Crystal record: YHfPt4Ge2 (P-6m2)

YHfPt4Ge2 was derived from YHfPt4Ga2 (P-6m2) by replacing Ga by Ge.

The geometry is from r2SCAN (our DFT code, 500 eV cutoff) under symmetry constraints. Values from PBEsol (our DFT code) and the machine-learned potential PET-OMat-S follow a separate relaxation.

Computing times, on virtual CPUs of a shared AMD EPYC server
Method | k-points | One run
r2SCAN (our DFT code) | 11×11×5 | 84 s on 1 CPU
PBEsol (our DFT code) | 11×11×5 | 67 s on 1 CPU
MS2 (VASP) | 11×11×5 | not given
HSE06 (our DFT code) | 9×9×4 | 2.2 min on 8 CPUs
sX-LDA (VASP) | 10×10×4 | not given
PET-OMat-S | n/a | under 1 s on 1 CPU
One run is the wall time to compute the 8-atom cell from scratch, at fixed geometry with those k-points, plus any analysis of its bands, orbitals and charges, which differs between methods. sX-LDA (VASP) takes its exact exchange from every second k-point along each axis.

The resistivity is only the part that phonons cause in a perfect, ordered crystal, by the Boltzmann equation with harmonic phonons and no thermal expansion. In tests, half of 74 compounds measured 1.1 to 2 times r2SCAN's value, or 1.2 to 2.1 times PBEsol's, in part from their defects. A quarter measured more, carbides often several times as much, and a few about a third less than was computed. Spin-orbit coupling is left out, and can matter with Hf or Pt: in tests with Ta, W, Re, Ir and Pt, leaving it out put the resistivity 4 to 36% low. The mean over directions is the inverse of the mean conductivity, and is near a polycrystal's value.

The crystal is hexagonal (P-6m2). Its primitive cell in POSCAR format:
YHfPt4Ge2
1.0
4.3078 0 0
-2.1539 3.7307 0
0 0 8.8714
Ge Y Hf Pt
2 1 1 4
Direct
0.6667 0.3333 0.2503
0.6667 0.3333 0.7497
0 0 0
0.3333 0.6667 0.5
0 0 0.3453
0 0 0.6547
0.3333 0.6667 0.1744
0.3333 0.6667 0.8256

Property | r2SCAN | PBEsol | PET-OMat-S
Formation energy (eV/atom) | −0.987 | −0.946 | −0.922
Volume per atom (Å³) | 17.82 | 17.52 | 18.22
Resistivity from phonons at 300 K (mean over directions), in μΩ cm | 15.4 | 15.0 | n/a
Bulk modulus (GPa) | n/a | 173 | 155

It has no band gap in r2SCAN. It has none in HSE06 or sX-LDA either.

At 0 K, r2SCAN finds no imaginary vibration in a supercell of 256 atoms.